Relaxed structures: Ti3Rh2NiGaAl2

One point defect at a time was put into Ti3Rh2NiGaAl2: Ti vacancy (site 2 of 2); Ni-on-Ti antisite (site 2 of 2). The perfect cell has 27 atoms. Its lattice was held, and the atoms relaxed.

A neutral Ti vacancy (site 2 of 2) in Ti3Rh2NiGaAl2 (Amm2), 27-atom cell, relaxed in r2SCAN:
26
Lattice="0 6.0993 3.5505 0 -6.0993 3.5505 9.0774 0 0" pbc="T T T"
Ti 3.008 -0.007 0.048
Ti 6.069 -0.007 0.048
Ga 1.388 0.095 2.383
Ga 7.689 0.095 2.383
Ga 4.539 -0.009 2.547
Ti 3.01 -2.382 2.92
Ti 6.067 -2.382 2.92
Ti 0 -2.298 2.939
Ti 2.999 2.363 2.916
Ti 6.078 2.363 2.916
Rh 1.528 -4.04 4.242
Rh 7.549 -4.04 4.242
Rh 4.539 -4.039 4.308
Ni 2.783 -0.004 4.294
Ni 6.294 -0.004 4.294
Rh 4.539 4.026 4.294
Rh 1.541 4.088 4.329
Rh 7.537 4.088 4.329
Ni 0 -0.13 4.403
Al 4.539 -1.495 5.213
Al 4.539 1.478 5.202
Al 1.414 1.683 5.211
Al 7.663 1.683 5.211
Al 1.445 -1.747 5.355
Al 7.632 -1.747 5.355
Ti 0 0.023 7.065

A neutral Ti vacancy (site 2 of 2) in Ti3Rh2NiGaAl2 (Amm2), 27-atom cell, relaxed in PBEsol:
26
Lattice="0 6.0866 3.537 0 -6.0866 3.537 8.9953 0 0" pbc="T T T"
Ti 2.98 -0.007 0.041
Ti 6.015 -0.007 0.041
Ga 1.382 0.094 2.368
Ga 7.613 0.094 2.368
Ga 4.498 -0.008 2.508
Ti 2.982 -2.363 2.914
Ti 6.013 -2.363 2.914
Ti 0 -2.291 2.928
Ti 2.97 2.348 2.906
Ti 6.025 2.348 2.906
Rh 1.511 -4.032 4.226
Rh 7.484 -4.032 4.226
Rh 4.498 -4.03 4.292
Ni 2.775 -0.008 4.28
Ni 6.22 -0.008 4.28
Rh 4.498 4.017 4.28
Rh 1.524 4.08 4.316
Rh 7.472 4.08 4.316
Ni 0 -0.128 4.383
Al 4.498 -1.512 5.206
Al 4.498 1.496 5.194
Al 1.408 1.683 5.192
Al 7.587 1.683 5.192
Al 1.434 -1.75 5.338
Al 7.561 -1.75 5.338
Ti 0 0.022 7.037

A neutral Ti vacancy (site 2 of 2) in Ti3Rh2NiGaAl2 (Amm2), 27-atom cell, relaxed in r2SCAN+rVV10:
26
Lattice="0 6.0888 3.5435 0 -6.0888 3.5435 9.0432 0 0" pbc="T T T"
Ti 2.997 -0.006 0.047
Ti 6.047 -0.006 0.047
Ga 1.382 0.096 2.376
Ga 7.661 0.096 2.376
Ga 4.522 -0.009 2.54
Ti 2.998 -2.374 2.915
Ti 6.045 -2.374 2.915
Ti 0 -2.29 2.934
Ti 2.985 2.355 2.911
Ti 6.058 2.355 2.911
Rh 1.52 -4.033 4.235
Rh 7.524 -4.033 4.235
Rh 4.522 -4.033 4.301
Ni 2.769 -0.007 4.286
Ni 6.274 -0.007 4.286
Rh 4.522 4.02 4.287
Rh 1.532 4.08 4.32
Rh 7.511 4.08 4.32
Ni 0 -0.127 4.392
Al 4.522 -1.494 5.204
Al 4.522 1.476 5.192
Al 1.409 1.683 5.201
Al 7.634 1.683 5.201
Al 1.438 -1.747 5.346
Al 7.605 -1.747 5.346
Ti 0 0.023 7.048

A neutral Ni-on-Ti antisite (site 2 of 2) in Ti3Rh2NiGaAl2 (Amm2), 27-atom cell, relaxed in r2SCAN:
27
Lattice="0 6.0993 3.5505 0 -6.0993 3.5505 9.0774 0 0" pbc="T T T"
Ti 3.006 -0.008 0.014
Ti 6.071 -0.008 0.014
Ga 1.427 0.093 2.391
Ga 7.651 0.093 2.391
Ga 4.539 0.006 2.516
Ti 3.01 -2.364 2.937
Ti 6.068 -2.364 2.937
Ti 0 -2.29 2.928
Ti 2.993 2.356 2.923
Ti 6.084 2.356 2.923
Ni 0 2.287 2.976
Rh 1.51 -4.042 4.243
Rh 7.568 -4.042 4.243
Rh 4.539 -4.042 4.299
Ni 2.839 -0.031 4.318
Ni 6.239 -0.031 4.318
Rh 4.539 4.036 4.304
Rh 1.508 4.092 4.335
Rh 7.57 4.092 4.335
Ni 0 -0.094 4.369
Al 4.539 -1.541 5.24
Al 4.539 1.51 5.206
Al 1.431 1.682 5.191
Al 7.646 1.682 5.191
Al 1.417 -1.74 5.353
Al 7.66 -1.74 5.353
Ti 0 0.053 7.056

A neutral Ni-on-Ti antisite (site 2 of 2) in Ti3Rh2NiGaAl2 (Amm2), 27-atom cell, relaxed in PBEsol:
27
Lattice="0 6.0866 3.537 0 -6.0866 3.537 8.9953 0 0" pbc="T T T"
Ti 2.98 -0.006 0.008
Ti 6.016 -0.006 0.008
Ga 1.421 0.084 2.373
Ga 7.574 0.084 2.373
Ga 4.498 0.008 2.475
Ti 0 -2.287 2.923
Ti 2.982 -2.342 2.928
Ti 6.013 -2.342 2.928
Ti 2.963 2.34 2.913
Ti 6.032 2.34 2.913
Ni 0 2.271 2.968
Rh 1.495 -4.032 4.23
Rh 7.5 -4.032 4.23
Rh 4.498 -4.03 4.283
Ni 2.834 -0.027 4.299
Ni 6.161 -0.027 4.299
Rh 4.498 4.027 4.288
Rh 1.493 4.08 4.318
Rh 7.502 4.08 4.318
Ni 0 -0.093 4.35
Al 4.498 -1.557 5.232
Al 4.498 1.533 5.2
Al 1.427 1.679 5.18
Al 7.569 1.679 5.18
Al 1.416 -1.735 5.332
Al 7.579 -1.735 5.332
Ti 0 0.045 7.033

A neutral Ni-on-Ti antisite (site 2 of 2) in Ti3Rh2NiGaAl2 (Amm2), 27-atom cell, relaxed in r2SCAN+rVV10:
27
Lattice="0 6.0888 3.5435 0 -6.0888 3.5435 9.0432 0 0" pbc="T T T"
Ti 2.995 -0.007 0.014
Ti 6.048 -0.007 0.014
Ga 1.421 0.091 2.382
Ga 7.622 0.091 2.382
Ga 4.522 0.006 2.509
Ti 2.998 -2.356 2.931
Ti 6.045 -2.356 2.931
Ti 0 -2.283 2.924
Ti 2.981 2.348 2.917
Ti 6.063 2.348 2.917
Ni 0 2.281 2.97
Rh 1.502 -4.035 4.237
Rh 7.541 -4.035 4.237
Rh 4.522 -4.035 4.291
Ni 2.824 -0.032 4.308
Ni 6.219 -0.032 4.308
Rh 4.522 4.029 4.296
Rh 1.5 4.084 4.326
Rh 7.543 4.084 4.326
Ni 0 -0.092 4.358
Al 4.522 -1.54 5.23
Al 4.522 1.508 5.196
Al 1.427 1.681 5.183
Al 7.616 1.681 5.183
Al 1.413 -1.738 5.342
Al 7.63 -1.738 5.342
Ti 0 0.051 7.04
